Relaxed structures: CsRbHgTe

The Rb and Cs atoms of CsRbHgTe were arranged in different patterns on the sites that they share. All patterns used one cell of 16 atoms with 8 of these sites, and the atoms and the lattice relaxed.

CsRbHgTe (F-43m), relaxed in PBEsol (VASP):
{"group": "F-43m", "cell": {"a": 8.651}, "sites": [["Cs", "4a", 0, 0, 0], ["Hg", "4c", 0.25, 0.25, 0.25], ["Rb", "4b", 0, 0, 0.5], ["Te", "4d", 0.25, 0.25, 0.75]]}

CsRbHgTe (F-43m), relaxed in LAK (VASP):
{"group": "F-43m", "cell": {"a": 8.935}, "sites": [["Cs", "4a", 0, 0, 0], ["Hg", "4c", 0.25, 0.25, 0.25], ["Rb", "4b", 0, 0, 0.5], ["Te", "4d", 0.25, 0.25, 0.75]]}

CsRbHgTe (F-43m), relaxed in TM (VASP):
{"group": "F-43m", "cell": {"a": 8.677}, "sites": [["Cs", "4a", 0, 0, 0], ["Hg", "4c", 0.25, 0.25, 0.25], ["Rb", "4b", 0, 0, 0.5], ["Te", "4d", 0.25, 0.25, 0.75]]}

CsRbHgTe (P4222), relaxed in PBEsol (VASP):
{"group": "P4_222", "cell": {"a": 8.626, "c": 8.68}, "sites": [["Cs", "2a", 0, 0, 0], ["Cs", "2d", 0, 0.5, 0.5], ["Hg", "4o", 0.2632, 0.2632, 0.75], ["Rb", "2b", 0.5, 0.5, 0], ["Rb", "2c", 0, 0.5, 0], ["Te", "4n", 0.2603, 0.2603, 0.25]]}

CsRbHgTe (P4222), relaxed in r2SCAN (VASP):
{"group": "P4_222", "cell": {"a": 8.808, "c": 8.847}, "sites": [["Cs", "2a", 0, 0, 0], ["Cs", "2d", 0, 0.5, 0.5], ["Hg", "4o", 0.2629, 0.2629, 0.75], ["Rb", "2b", 0.5, 0.5, 0], ["Rb", "2c", 0, 0.5, 0], ["Te", "4n", 0.2607, 0.2607, 0.25]]}

CsRbHgTe (P4222), relaxed in TM (VASP):
{"group": "P4_222", "cell": {"a": 8.653, "c": 8.696}, "sites": [["Cs", "2a", 0, 0, 0], ["Cs", "2d", 0, 0.5, 0.5], ["Hg", "4o", 0.2624, 0.2624, 0.75], ["Rb", "2b", 0.5, 0.5, 0], ["Rb", "2c", 0, 0.5, 0], ["Te", "4n", 0.2607, 0.2607, 0.25]]}

CsRbHgTe (P-43m), relaxed in PBEsol (VASP):
{"group": "P-43m", "cell": {"a": 8.638}, "sites": [["Cs", "1a", 0, 0, 0], ["Cs", "3d", 0, 0, 0.5], ["Hg", "4e", 0.2623, 0.2623, 0.7377], ["Rb", "1b", 0.5, 0.5, 0.5], ["Rb", "3c", 0, 0.5, 0.5], ["Te", "4e", 0.2599, 0.2599, 0.2599]]}

CsRbHgTe (P-43m), relaxed in r2SCAN (VASP):
{"group": "P-43m", "cell": {"a": 8.815}, "sites": [["Cs", "1a", 0, 0, 0], ["Cs", "3d", 0, 0, 0.5], ["Hg", "4e", 0.2623, 0.2623, 0.7377], ["Rb", "1b", 0.5, 0.5, 0.5], ["Rb", "3c", 0, 0.5, 0.5], ["Te", "4e", 0.2604, 0.2604, 0.2604]]}

CsRbHgTe (P-43m), relaxed in LAK (VASP):
{"group": "P-43m", "cell": {"a": 8.919}, "sites": [["Cs", "1a", 0, 0, 0], ["Cs", "3d", 0, 0, 0.5], ["Hg", "4e", 0.2608, 0.2608, 0.7392], ["Rb", "1b", 0.5, 0.5, 0.5], ["Rb", "3c", 0, 0.5, 0.5], ["Te", "4e", 0.26, 0.26, 0.26]]}

CsRbHgTe (P4/nmm), relaxed in HSE06 (VASP):
{"group": "P4/nmm", "origin": 2, "cell": {"a": 6.314, "c": 8.808}, "sites": [["Cs", "2a", 0.25, 0.75, 0], ["Hg", "2c", 0.25, 0.25, 0.2756], ["Rb", "2b", 0.25, 0.75, 0.5], ["Te", "2c", 0.25, 0.25, 0.7295]]}

CsRbHgTe (P4/nmm), relaxed in PBEsol (VASP):
{"group": "P4/nmm", "origin": 2, "cell": {"a": 6.145, "c": 8.529}, "sites": [["Cs", "2a", 0.25, 0.75, 0], ["Hg", "2c", 0.25, 0.25, 0.2781], ["Rb", "2b", 0.25, 0.75, 0.5], ["Te", "2c", 0.25, 0.25, 0.7285]]}

CsRbHgTe (P4/nmm), relaxed in r2SCAN (VASP):
{"group": "P4/nmm", "origin": 2, "cell": {"a": 6.258, "c": 8.733}, "sites": [["Cs", "2a", 0.25, 0.75, 0], ["Hg", "2c", 0.25, 0.25, 0.2768], ["Rb", "2b", 0.25, 0.75, 0.5], ["Te", "2c", 0.25, 0.25, 0.7281]]}

CsRbHgTe (P4/nmm), relaxed in TM (VASP):
{"group": "P4/nmm", "origin": 2, "cell": {"a": 6.146, "c": 8.591}, "sites": [["Cs", "2a", 0.25, 0.75, 0], ["Hg", "2c", 0.25, 0.25, 0.2754], ["Rb", "2b", 0.25, 0.75, 0.5], ["Te", "2c", 0.25, 0.25, 0.7284]]}
